Crystal record: Au2ZnSiS4 (I-42m)

This crystal was derived from Au2ZnSnSe4 (I-4; itself made from Cu2ZnSnSe4 by substitution) by rearranging the Sn and Au atoms into a pattern of space group I-42m, then replacing Se by S, then replacing Sn by Si.

We optimised the atoms and lattice with plane-wave r2SCAN in our DFT code, keeping the symmetry. We then ran the hybrid HSE06 (our DFT code) on the result. For comparison we relaxed it with PBEsol (Quantum ESPRESSO).

Computing times, on virtual CPUs of a shared Intel Xeon (Granite Rapids) server
Method | k-points | One run
r2SCAN (our DFT code) | 6×6×6 | 2.4 min on 1 CPU
r2SCAN (GPAW) | 6×6×6 | not given
PBEsol (Quantum ESPRESSO) | 6×6×6 | not given
mBJ (VASP) | 6×6×6 | not given
HSE06 (our DFT code) | 4×4×4 | 3 min on 2 CPUs
One run is the wall time to compute the 8-atom cell from scratch, at fixed geometry with those k-points, plus any analysis of its bands, orbitals and charges, which differs between methods.

A machine-learned potential finds that this structure, once disturbed, distorts and gains at least 31 meV per atom. The formation energy's elemental references include the S8 molecule.

The crystal is tetragonal (I-42m). Its primitive cell in extended XYZ format, in Å:
8
Lattice="-2.6442 2.6442 5.8471 2.6442 -2.6442 5.8471 2.6442 2.6442 -5.8471" pbc="T T T"
Zn 0 2.644 2.924
S 1.412 1.232 4.183
S 1.232 1.412 -1.665
S -1.232 1.412 7.512
S 3.876 1.232 1.665
Au 0 0 5.847
Au 0 0 0
Si 2.644 0 2.924

Zn has 4 S at 2.36 Å; Si has 4 S at 2.15 Å; Au has 4 S at 2.51 Å.

At 0 K, the machine-learned potential PET-MAD-S 1.6 finds it unstable, with imaginary vibration at the zone centre (down to 70i cm⁻¹).

Method | Band gap (eV) | Formation energy (eV/atom) | Volume per atom (Å³) | Harmonic-mean electron mass (m_e)
r2SCAN | 0.77 | −0.410 | 20.44 | 0.147
HSE06 | 1.44 | n/a | n/a | n/a
PBEsol | 0.29 | −0.336 | 19.97 | n/a

In r2SCAN the gap is direct; the valence edge is mainly S p and Au d; the conduction edge is mainly Au s and S s.